Relaxed structures: LaNiO3

The amount of Rh in LaNiO3 was varied, by putting it in place of one Ni atom in cells of 40 and 20 atoms. In each cell the atoms and the lattice relaxed.

Rh substituting for Ni in LaNiO3 (R-3c), 12.5% Rh, spin-polarized, relaxed in r2SCAN:
{"group": "R-3", "cell": {"a": 11.001, "c": 13.12}, "sites": [["La", "6c", 0, 0, 0.2485], ["La", "18f", 0.0084, 0.5057, 0.2507], ["Ni", "3b", 0, 0, 0.5], ["Ni", "9d", 0, 0.5, 0.5], ["Ni", "9e", 0, 0.5, 0], ["O", "18f", 0.0031, 0.2799, 0.7426], ["O", "18f", 0.008, 0.2247, 0.2454], ["O", "18f", 0.0445, 0.1682, 0.9157], ["O", "18f", 0.0647, 0.8955, 0.4163], ["Rh", "3a", 0, 0, 0]]}

Rh substituting for Ni in LaNiO3 (R-3c), 12.5% Rh, spin-polarized, relaxed in PBEsol (doubtful):
{"group": "R-3", "cell": {"a": 10.891, "c": 12.97}, "sites": [["La", "6c", 0, 0, 0.2485], ["La", "18f", 0.0114, 0.5083, 0.2511], ["Ni", "3b", 0, 0, 0.5], ["Ni", "9d", 0, 0.5, 0.5], ["Ni", "9e", 0, 0.5, 0], ["O", "18f", 0.0056, 0.2259, 0.2441], ["O", "18f", 0.0067, 0.2785, 0.7428], ["O", "18f", 0.0445, 0.171, 0.915], ["O", "18f", 0.0683, 0.9017, 0.4166], ["Rh", "3a", 0, 0, 0]]}

Rh substituting for Ni in LaNiO3 (R-3c), 25% Rh, spin-polarized, relaxed in r2SCAN:
{"group": "R-3", "cell": {"a": 5.552, "c": 26.287}, "sites": [["La", "6c", 0, 0, 0.1264], ["La", "6c", 0, 0, 0.3768], ["Ni", "3b", 0, 0, 0.5], ["Ni", "6c", 0, 0, 0.2487], ["O", "18f", 0.0004, 0.4297, 0.3757], ["O", "18f", 0.0082, 0.5678, 0.126], ["Rh", "3a", 0, 0, 0]]}

Rh substituting for Ni in LaNiO3 (R-3c), 25% Rh, spin-polarized, relaxed in PBEsol (doubtful):
{"group": "R-3", "cell": {"a": 5.504, "c": 25.88}, "sites": [["La", "6c", 0, 0, 0.1267], ["La", "6c", 0, 0, 0.3766], ["Ni", "3b", 0, 0, 0.5], ["Ni", "6c", 0, 0, 0.2491], ["O", "18f", 0.0042, 0.5603, 0.8745], ["O", "18f", 0.007, 0.5757, 0.3759], ["Rh", "3a", 0, 0, 0]]}

Rh substituting for Ni in LaNiO3 (R-3c), 25% Rh, spin-polarized, relaxed in HSE06 (doubtful):
{"group": "R-3", "cell": {"a": 5.544, "c": 26.398}, "sites": [["La", "6c", 0, 0, 0.1264], ["La", "6c", 0, 0, 0.3782], ["Ni", "3b", 0, 0, 0.5], ["Ni", "6c", 0, 0, 0.2492], ["O", "18f", 0.0096, 0.4337, 0.6234], ["O", "18f", 0.0176, 0.4433, 0.1266], ["Rh", "3a", 0, 0, 0]]}
